Relaxed structures: Mn3Fe3Ga2

Biaxial strain was applied to Mn3Fe3Ga2 in the (010) plane. Positive strain is tensile. Indices refer to the conventional cell of the ordered crystal (C2/m). On the tetragonal axes of the simpler crystal in which Mn and Fe aren't told apart, (010) is of the type {100}. The atoms and the rest of the lattice relaxed, so that the only stress is the imposed one.

Mn3Fe3Ga2 (C2/m), +0.8% biaxial strain in the (010) plane, spin-polarized, relaxed in PBEsol (GPAW):
{"group": "C2/m", "cell": {"a": 7.921, "b": 3.583, "c": 7.442, "beta": 118.26}, "sites": [["Fe", "2b", 0, 0.5, 0], ["Fe", "4i", 0.2487, 0, 0.1267], ["Ga", "4i", 0.0015, 0, 0.7525], ["Mn", "2d", 0, 0.5, 0.5], ["Mn", "4i", 0.246, 0, 0.6231]]}

Mn3Fe3Ga2 (C2/m), +1.6% biaxial strain in the (010) plane, spin-polarized, relaxed in PBEsol (GPAW):
{"group": "C2/m", "cell": {"a": 7.984, "b": 3.533, "c": 7.501, "beta": 118.26}, "sites": [["Fe", "2b", 0, 0.5, 0], ["Fe", "4i", 0.2479, 0, 0.1263], ["Ga", "4i", 0.0014, 0, 0.7524], ["Mn", "2d", 0, 0.5, 0.5], ["Mn", "4i", 0.2447, 0, 0.6224]]}

Mn3Fe3Ga2 (C2/m), +2.4% biaxial strain in the (010) plane, spin-polarized, relaxed in PBEsol (GPAW):
{"group": "C2/m", "cell": {"a": 8.047, "b": 3.483, "c": 7.56, "beta": 118.26}, "sites": [["Fe", "2b", 0, 0.5, 0], ["Fe", "4i", 0.2472, 0, 0.126], ["Ga", "4i", 0.0013, 0, 0.7523], ["Mn", "2d", 0, 0.5, 0.5], ["Mn", "4i", 0.2435, 0, 0.6216]]}

Mn3Fe3Ga2 (C2/m), +2.4% biaxial strain in the (010) plane, other dimensions held, spin-polarized, relaxed in PBEsol (GPAW):
{"group": "C2/m", "cell": {"a": 8.047, "b": 3.631, "c": 7.56, "beta": 118.26}, "sites": [["Fe", "2b", 0, 0.5, 0], ["Fe", "4i", 0.2475, 0, 0.1272], ["Ga", "4i", 0.0023, 0, 0.752], ["Mn", "2d", 0, 0.5, 0.5], ["Mn", "4i", 0.2456, 0, 0.622]]}
